Orthorhombic Cs4Cu2PBi from first principles

Cs4Cu2PBi was built from Cs4Ag2PBi (Amm2) by replacing Ag by Cu.

VASP relaxed the cell in HSE06, with PBE PAW potentials (P, Cu, Cs_sv, Bi_d), a 520 eV cutoff, Gaussian smearing of 0.02 eV, 25% exact exchange screened at 0.2 1/Å, and energies, forces and stresses corrected to twice the k-points along each axis by r2SCAN's change. A copy was also relaxed with r2SCAN (VASP) and the machine-learned potential MACE-MPA-0.

Computing times, on virtual CPUs of a shared Intel Xeon server
Method | k-points | One run
HSE06 (VASP) | 2×2×2 | 12 min on 2 CPUs
r2SCAN (VASP) | 4×4×4 | 5.2 min on 4 CPUs
DD-RSH-CAM (VASP) | 2×2×2 | 3.1 min on 4 CPUs
MACE-MPA-0 | n/a | under 1 s on 1 CPU
One run is the wall time to compute the 8-atom cell from scratch, at fixed geometry with those k-points, plus any analysis of its bands, orbitals and charges, which differs between methods. One run of DD-RSH-CAM (VASP) leaves out the run for its permittivity. Semilocal runs correct the energies, forces and stresses of HSE06 (VASP) for a coarse k-mesh, and a single run's time leaves them out.

Spin-orbit coupling is left out of the properties listed below, though the crystal holds Bi. The formation energy's elemental references include orthorhombic P. Optical values are for the mean permittivity over polarisations, from direct transitions, broadened by 0.1 eV or more, and lack excitons, local fields and phonons. They have a k-mesh of their own (6×6×6), which can leave them a few per cent off. For HSE06 they come from its own bands, often on a coarser mesh. The onset of absorption is not the band gap. In tests on known crystals, it was typically 23% too low in PBEsol and 8% too low in r2SCAN, but 9% too high with the hybrid HSE06. The HSE06 k-mesh is coarse, which can put its gap about 0.1 eV off.

Method | Band gap (eV) | Formation energy (eV/atom) | Volume per atom (Å³) | Onset of strong absorption (10 per μm), in eV
HSE06 | 1.55 | −0.333 | 38.26 | 2.26
r2SCAN | 1.26 | −0.374 | 37.58 | 1.82
MACE-MPA-0 | n/a | −0.238 | 38.50 | n/a

In HSE06 the gap is direct; the valence edge is mainly Bi p, Cu d and P p. Local-orbital LDA in the program SIESTA disagrees on the volume per atom, giving 33.25 Å³. WC in the program Quantum ESPRESSO disagrees on the band gap, giving 0.84 eV.

At 0 K, PBEsol in the program VASP finds no imaginary vibration at the zone centre.

The crystal is orthorhombic (Amm2). Its primitive cell in extended XYZ format, in Å:
8
Lattice="6.762 0 0 0 5.7943 3.9064 0 -5.7943 3.9064" pbc="T T T"
P 3.381 0 7.083
Cu 1.993 0 5.357
Cu 4.769 0 5.357
Cs 0 -3.95 3.793
Cs 0 3.95 3.793
Cs 3.381 1.967 2.425
Cs 3.381 -1.967 2.425
Bi 0 0 3.621